Relaxed structures: Cu2HgSnSe4

In Cu2HgSnSe4, one Cu atom in 8 was replaced by Mn or Au. All runs used one cell of 32 atoms, in which the atoms and the lattice relaxed.

Mn substituting for Cu in Cu2HgSnSe4 (I-42m), 1 in 8, spin-polarized, relaxed in r2SCAN:
{"group": "I-4", "cell": {"a": 8.36, "c": 23.059}, "sites": [["Cu", "2b", 0, 0, 0.5], ["Cu", "2c", 0, 0.5, 0.25], ["Cu", "2d", 0, 0.5, 0.75], ["Cu", "4e", 0, 0, 0.2502], ["Cu", "4f", 0, 0.5, 0.5025], ["Hg", "8g", 0.2391, 0.7494, 0.628], ["Mn", "2a", 0, 0, 0], ["Se", "8g", 0.0038, 0.2592, 0.0572], ["Se", "8g", 0.0065, 0.2489, 0.5536], ["Se", "8g", 0.007, 0.7503, 0.8032], ["Se", "8g", 0.007, 0.7499, 0.3032], ["Sn", "8g", 0.2465, 0.2499, 0.6261]]}

Mn substituting for Cu in Cu2HgSnSe4 (I-42m), 1 in 8, spin-polarized, relaxed in PBEsol:
{"group": "I-4", "cell": {"a": 8.275, "c": 22.905}, "sites": [["Cu", "2b", 0, 0, 0.5], ["Cu", "2c", 0, 0.5, 0.25], ["Cu", "2d", 0, 0.5, 0.75], ["Cu", "4e", 0, 0, 0.2504], ["Cu", "4f", 0, 0.5, 0.5023], ["Hg", "8g", 0.2419, 0.7486, 0.6271], ["Mn", "2a", 0, 0, 0], ["Se", "8g", 0.0018, 0.2569, 0.0552], ["Se", "8g", 0.0038, 0.7498, 0.3026], ["Se", "8g", 0.0042, 0.2489, 0.5529], ["Se", "8g", 0.0047, 0.7503, 0.8025], ["Sn", "8g", 0.2474, 0.2496, 0.626]]}

Mn substituting for Cu in Cu2HgSnSe4 (I-42m), 1 in 8, spin-polarized, relaxed in r2SCAN+rVV10:
{"group": "I-4", "cell": {"a": 8.316, "c": 22.92}, "sites": [["Cu", "2b", 0, 0, 0.5], ["Cu", "2c", 0, 0.5, 0.25], ["Cu", "2d", 0, 0.5, 0.75], ["Cu", "4e", 0, 0, 0.2502], ["Cu", "4f", 0, 0.5, 0.5025], ["Hg", "8g", 0.239, 0.7494, 0.628], ["Mn", "2a", 0, 0, 0], ["Se", "8g", 0.003, 0.2593, 0.0571], ["Se", "8g", 0.0061, 0.2489, 0.5533], ["Se", "8g", 0.0066, 0.7499, 0.303], ["Se", "8g", 0.0066, 0.7503, 0.803], ["Sn", "8g", 0.2466, 0.2498, 0.6261]]}

Mn substituting for Cu in Cu2HgSnSe4 (I-42m), 1 in 8, spin-polarized, relaxed in HISS:
{"group": "I-4", "cell": {"a": 8.367, "c": 22.964}, "sites": [["Cu", "2b", 0, 0, 0.5], ["Cu", "2c", 0, 0.5, 0.25], ["Cu", "2d", 0, 0.5, 0.75], ["Cu", "4e", 0, 0, 0.2497], ["Cu", "4f", 0, 0.5, 0.503], ["Hg", "8g", 0.2402, 0.7501, 0.6282], ["Mn", "2a", 0, 0, 0], ["Se", "8g", 0.0065, 0.2596, 0.0596], ["Se", "8g", 0.0084, 0.7499, 0.8057], ["Se", "8g", 0.0084, 0.7502, 0.3053], ["Se", "8g", 0.0085, 0.2487, 0.5563], ["Sn", "8g", 0.2459, 0.2495, 0.6265]]}

Au substituting for Cu in Cu2HgSnSe4 (I-42m), 1 in 8, relaxed in r2SCAN:
{"group": "I-4", "cell": {"a": 8.342, "c": 23.039}, "sites": [["Au", "2a", 0, 0, 0], ["Cu", "2b", 0, 0, 0.5], ["Cu", "2c", 0, 0.5, 0.25], ["Cu", "2d", 0, 0.5, 0.75], ["Cu", "4e", 0, 0, 0.248], ["Cu", "4f", 0, 0.5, 0.5025], ["Hg", "8g", 0.2449, 0.7517, 0.6268], ["Se", "8g", 0.0056, 0.265, 0.0584], ["Se", "8g", 0.008, 0.7523, 0.3022], ["Se", "8g", 0.0081, 0.7488, 0.8046], ["Se", "8g", 0.0086, 0.249, 0.5545], ["Sn", "8g", 0.2473, 0.7511, 0.3739]]}

Au substituting for Cu in Cu2HgSnSe4 (I-42m), 1 in 8, relaxed in PBEsol:
{"group": "I-4", "cell": {"a": 8.274, "c": 22.894}, "sites": [["Au", "2a", 0, 0, 0], ["Cu", "2b", 0, 0, 0.5], ["Cu", "2c", 0, 0.5, 0.25], ["Cu", "2d", 0, 0.5, 0.75], ["Cu", "4e", 0, 0, 0.248], ["Cu", "4f", 0, 0.5, 0.5028], ["Hg", "8g", 0.2446, 0.7521, 0.6268], ["Se", "8g", 0.003, 0.2649, 0.0575], ["Se", "8g", 0.0055, 0.7488, 0.8037], ["Se", "8g", 0.0062, 0.7522, 0.3014], ["Se", "8g", 0.0066, 0.2487, 0.5536], ["Sn", "8g", 0.2477, 0.7509, 0.3739]]}

Au substituting for Cu in Cu2HgSnSe4 (I-42m), 1 in 8, relaxed in r2SCAN+rVV10:
{"group": "I-4", "cell": {"a": 8.3, "c": 22.894}, "sites": [["Au", "2a", 0, 0, 0], ["Cu", "2b", 0, 0, 0.5], ["Cu", "2c", 0, 0.5, 0.25], ["Cu", "2d", 0, 0.5, 0.75], ["Cu", "4e", 0, 0, 0.2478], ["Cu", "4f", 0, 0.5, 0.5028], ["Hg", "8g", 0.2444, 0.752, 0.6269], ["Se", "8g", 0.0047, 0.2654, 0.0582], ["Se", "8g", 0.0077, 0.7487, 0.8045], ["Se", "8g", 0.0078, 0.7524, 0.302], ["Se", "8g", 0.0084, 0.2488, 0.5543], ["Sn", "8g", 0.2473, 0.7508, 0.3739]]}

Au substituting for Cu in Cu2HgSnSe4 (I-42m), 1 in 8, relaxed in HSE06:
{"group": "I-4", "cell": {"a": 8.351, "c": 23.157}, "sites": [["Au", "2a", 0, 0, 0], ["Cu", "2b", 0, 0, 0.5], ["Cu", "2c", 0, 0.5, 0.25], ["Cu", "2d", 0, 0.5, 0.75], ["Cu", "4e", 0, 0, 0.2479], ["Cu", "4f", 0, 0.5, 0.5025], ["Hg", "8g", 0.2456, 0.752, 0.6268], ["Se", "8g", 0.0067, 0.263, 0.0596], ["Se", "8g", 0.0092, 0.7523, 0.304], ["Se", "8g", 0.0093, 0.7488, 0.8063], ["Se", "8g", 0.0096, 0.2489, 0.5564], ["Sn", "8g", 0.2475, 0.7508, 0.374]]}

Au substituting for Cu in Cu2HgSnSe4 (I-42m), 1 in 8, relaxed in HISS:
{"group": "I-4", "cell": {"a": 8.3, "c": 23.08}, "sites": [["Au", "2a", 0, 0, 0], ["Cu", "2b", 0, 0, 0.5], ["Cu", "2c", 0, 0.5, 0.25], ["Cu", "2d", 0, 0.5, 0.75], ["Cu", "4e", 0, 0, 0.2479], ["Cu", "4f", 0, 0.5, 0.5025], ["Hg", "8g", 0.2457, 0.7519, 0.6268], ["Se", "8g", 0.0072, 0.2627, 0.0602], ["Se", "8g", 0.0095, 0.7524, 0.3048], ["Se", "8g", 0.0097, 0.7488, 0.8071], ["Se", "8g", 0.01, 0.2489, 0.5571], ["Sn", "8g", 0.2474, 0.7509, 0.374]]}
